Relaxed structures: MoTe2

Biaxial strain was applied to a sheet of MoTe2 in its plane. Positive strain is tensile. Only the atoms relaxed in the strained cells.

A sheet of MoTe2, -1% biaxial strain in its plane, relaxed in PBE (Quantum ESPRESSO):
3
Lattice="3.53 0 0 -1.765 3.0571 0 0 0 16.6565" pbc="T T F"
Te 1.765 1.019 6.502
Mo 0 2.038 8.328
Te 1.765 1.019 10.154

A sheet of MoTe2, -0.5% biaxial strain in its plane, relaxed in PBE (Quantum ESPRESSO):
3
Lattice="3.5478 0 0 -1.7739 3.0725 0 0 0 16.6565" pbc="T T F"
Te 1.774 1.024 6.509
Mo 0 2.048 8.328
Te 1.774 1.024 10.147

A sheet of MoTe2, +0.5% biaxial strain in its plane, relaxed in PBE (Quantum ESPRESSO):
3
Lattice="3.5835 0 0 -1.7917 3.1034 0 0 0 16.6565" pbc="T T F"
Te 1.792 1.034 6.523
Mo 0 2.069 8.328
Te 1.792 1.034 10.134

A sheet of MoTe2, +1% biaxial strain in its plane, relaxed in PBE (Quantum ESPRESSO):
3
Lattice="3.6013 0 0 -1.8007 3.1188 0 0 0 16.6565" pbc="T T F"
Te 1.801 1.04 6.529
Mo 0 2.079 8.328
Te 1.801 1.04 10.127
